Relaxed structures: TiSb2

Films of TiSb2 with (101) faces were cut to different thicknesses. Each has the bulk's composition, and bare surfaces. The in-plane lattice was held at the bulk's, and all atoms relaxed.

TiSb2 (I4/mcm), relaxed in r2SCAN (VASP):
{"group": "I4/mcm", "cell": {"a": 6.702, "c": 5.799}, "sites": [["Sb", "8h", 0.1518, 0.3482, 0], ["Ti", "4a", 0, 0, 0.25]]}

The (101) surface of TiSb2 (I4/mcm), 4.3 Å film, relaxed in r2SCAN (VASP):
6
Lattice="5.5555 -0.0084 0 -1.5053 5.3477 0 0 0 16.0026" pbc="T T F"
Sb 1.614 4.424 6.264
Ti -1.087 4.624 7.089
Sb 4.774 1.869 7.309
Sb 2.274 1.196 8.694
Ti 1.074 3.798 8.914
Sb 3.929 3.989 9.738

The (101) surface of TiSb2 (I4/mcm), 6.5 Å film, relaxed in r2SCAN (VASP):
9
Lattice="5.5555 -0.0084 0 -1.5053 5.3477 0 0 0 18.1663" pbc="T T F"
Sb 1.758 4.245 6.441
Sb 4.882 1.887 7.138
Ti -0.9 4.643 7.083
Sb 2.213 1.276 8.352
Ti 0.77 3.677 9.083
Sb 3.624 4.412 9.814
Sb 4.998 1.799 11.028
Ti 2.149 2.33 11.084
Sb 1.05 4.782 11.725

The (101) surface of TiSb2 (I4/mcm), 8.7 Å film, relaxed in r2SCAN (VASP):
12
Lattice="5.5555 -0.0084 0 -1.5053 5.3477 0 0 0 20.33" pbc="T T F"
Sb 1.901 4.146 6.535
Ti -0.763 4.683 7.014
Sb 4.93 1.913 7.201
Sb 2.267 1.311 8.382
Ti 0.702 3.736 9.169
Sb 3.471 4.454 9.524
Sb 5.07 1.685 10.806
Ti 2.283 2.411 11.161
Sb 0.718 4.836 11.948
Sb 3.61 4.225 13.129
Ti 3.748 1.464 13.316
Sb 1.084 2.002 13.795

The (101) surface of TiSb2 (I4/mcm), 10.8 Å film, relaxed in r2SCAN (VASP):
15
Lattice="5.5555 -0.0084 0 -1.5053 5.3477 0 0 0 22.4937" pbc="T T F"
Sb 1.867 4.127 6.449
Ti -0.78 4.638 6.965
Sb 4.934 1.872 7.148
Sb 2.267 1.257 8.397
Ti 0.717 3.684 9.103
Sb 3.491 4.43 9.511
Sb 5.014 1.668 10.813
Ti 2.219 2.474 11.247
Sb 0.688 4.949 11.68
Sb 3.759 4.227 12.983
Ti 3.789 1.354 13.391
Sb 1.033 2.193 14.096
Sb 0.907 4.926 15.345
Ti 5.111 0.17 15.528
Sb 3.905 2.581 16.045
